Relaxed structures: Mg2Ga3AlO8

Biaxial strain was applied to Mg2Ga3AlO8 in the (0001) plane. Positive strain is tensile. Indices refer to the conventional cell of the ordered crystal (R3m). On the cubic axes of the simpler crystal in which Mg and Ga aren't told apart, (0001) is of the type {111}. The atoms and the rest of the lattice relaxed, so that the only stress is the imposed one.

Mg2Ga3AlO8 (R3m), relaxed in PBEsol:
{"group": "R3m", "cell": {"a": 5.859, "c": 14.305}, "sites": [["Al", "3a", 0, 0, 0.8797], ["Ga", "9b", 0.0076, 0.5038, 0.0011], ["Mg", "3a", 0, 0, 0.1211], ["Mg", "3a", 0, 0, 0.499], ["O", "3a", 0, 0, 0.2577], ["O", "3a", 0, 0, 0.7483], ["O", "9b", 0.0084, 0.5042, 0.2542], ["O", "9b", 0.1789, 0.3578, 0.076]]}

Mg2Ga3AlO8 (R3m), -0.75% biaxial strain in the (0001) plane, relaxed in r2SCAN:
{"group": "R3m", "cell": {"a": 5.8, "c": 14.34}, "sites": [["Al", "3a", 0, 0, 0.8791], ["Ga", "9b", 0.0069, 0.5034, 0.0011], ["Mg", "3a", 0, 0, 0.1223], ["Mg", "3a", 0, 0, 0.4988], ["O", "3a", 0, 0, 0.258], ["O", "3a", 0, 0, 0.7485], ["O", "9b", 0.0084, 0.5042, 0.2541], ["O", "9b", 0.1785, 0.3571, 0.0759]]}

Mg2Ga3AlO8 (R3m), -0.75% biaxial strain in the (0001) plane, relaxed in PBEsol:
{"group": "R3m", "cell": {"a": 5.815, "c": 14.374}, "sites": [["Al", "3a", 0, 0, 0.1206], ["Ga", "9b", 0.1702, 0.3403, 0.3322], ["Mg", "3a", 0, 0, 0.5012], ["Mg", "3a", 0, 0, 0.8778], ["O", "3a", 0, 0, 0.2515], ["O", "3a", 0, 0, 0.7421], ["O", "9b", 0.0238, 0.5119, 0.2574], ["O", "9b", 0.1711, 0.3422, 0.0793]]}

Mg2Ga3AlO8 (R3m), -1.5% biaxial strain in the (0001) plane, relaxed in r2SCAN:
{"group": "R3m", "cell": {"a": 5.756, "c": 14.407}, "sites": [["Al", "3a", 0, 0, 0.1213], ["Ga", "9b", 0.1698, 0.3397, 0.3322], ["Mg", "3a", 0, 0, 0.5015], ["Mg", "3a", 0, 0, 0.8766], ["O", "3a", 0, 0, 0.2514], ["O", "3a", 0, 0, 0.7419], ["O", "9b", 0.023, 0.5115, 0.2575], ["O", "9b", 0.1711, 0.3421, 0.0794]]}

Mg2Ga3AlO8 (R3m), -1.5% biaxial strain in the (0001) plane, relaxed in PBEsol:
{"group": "R3m", "cell": {"a": 5.772, "c": 14.445}, "sites": [["Al", "3a", 0, 0, 0.1211], ["Ga", "9b", 0.1699, 0.3398, 0.3322], ["Mg", "3a", 0, 0, 0.5015], ["Mg", "3a", 0, 0, 0.8767], ["O", "3a", 0, 0, 0.2513], ["O", "3a", 0, 0, 0.742], ["O", "9b", 0.0231, 0.5115, 0.2575], ["O", "9b", 0.1713, 0.3427, 0.0795]]}

Mg2Ga3AlO8 (R3m), -2.25% biaxial strain in the (0001) plane, relaxed in r2SCAN:
{"group": "R3m", "cell": {"a": 5.712, "c": 14.475}, "sites": [["Al", "3a", 0, 0, 0.1217], ["Ga", "9b", 0.1696, 0.3392, 0.3322], ["Mg", "3a", 0, 0, 0.5017], ["Mg", "3a", 0, 0, 0.8755], ["O", "3a", 0, 0, 0.2512], ["O", "3a", 0, 0, 0.7417], ["O", "9b", 0.0223, 0.5111, 0.2575], ["O", "9b", 0.1713, 0.3425, 0.0796]]}

Mg2Ga3AlO8 (R3m), -2.25% biaxial strain in the (0001) plane, relaxed in PBEsol:
{"group": "R3m", "cell": {"a": 5.728, "c": 14.517}, "sites": [["Al", "3a", 0, 0, 0.8785], ["Ga", "9b", 0.0059, 0.503, 0.0012], ["Mg", "3a", 0, 0, 0.1244], ["Mg", "3a", 0, 0, 0.4983], ["O", "3a", 0, 0, 0.2582], ["O", "3a", 0, 0, 0.7489], ["O", "9b", 0.0098, 0.5049, 0.2536], ["O", "9b", 0.1778, 0.3556, 0.0758]]}

Mg2Ga3AlO8 (R3m), -2.25% biaxial strain in the (0001) plane, other dimensions held, relaxed in r2SCAN:
{"group": "R3m", "cell": {"a": 5.712, "c": 14.273}, "sites": [["Al", "3a", 0, 0, 0.1216], ["Ga", "9b", 0.1696, 0.3392, 0.3323], ["Mg", "3a", 0, 0, 0.5014], ["Mg", "3a", 0, 0, 0.8764], ["O", "3a", 0, 0, 0.2514], ["O", "3a", 0, 0, 0.7421], ["O", "9b", 0.0224, 0.5112, 0.2571], ["O", "9b", 0.1711, 0.3422, 0.0797]]}

Mg2Ga3AlO8 (R3m), -2.25% biaxial strain in the (0001) plane, other dimensions held, relaxed in PBEsol:
{"group": "R3m", "cell": {"a": 5.728, "c": 14.304}, "sites": [["Al", "3a", 0, 0, 0.8787], ["Ga", "9b", 0.006, 0.503, 0.0011], ["Mg", "3a", 0, 0, 0.1234], ["Mg", "3a", 0, 0, 0.4986], ["O", "3a", 0, 0, 0.2578], ["O", "3a", 0, 0, 0.7487], ["O", "9b", 0.0094, 0.5047, 0.2536], ["O", "9b", 0.1779, 0.3558, 0.0763]]}
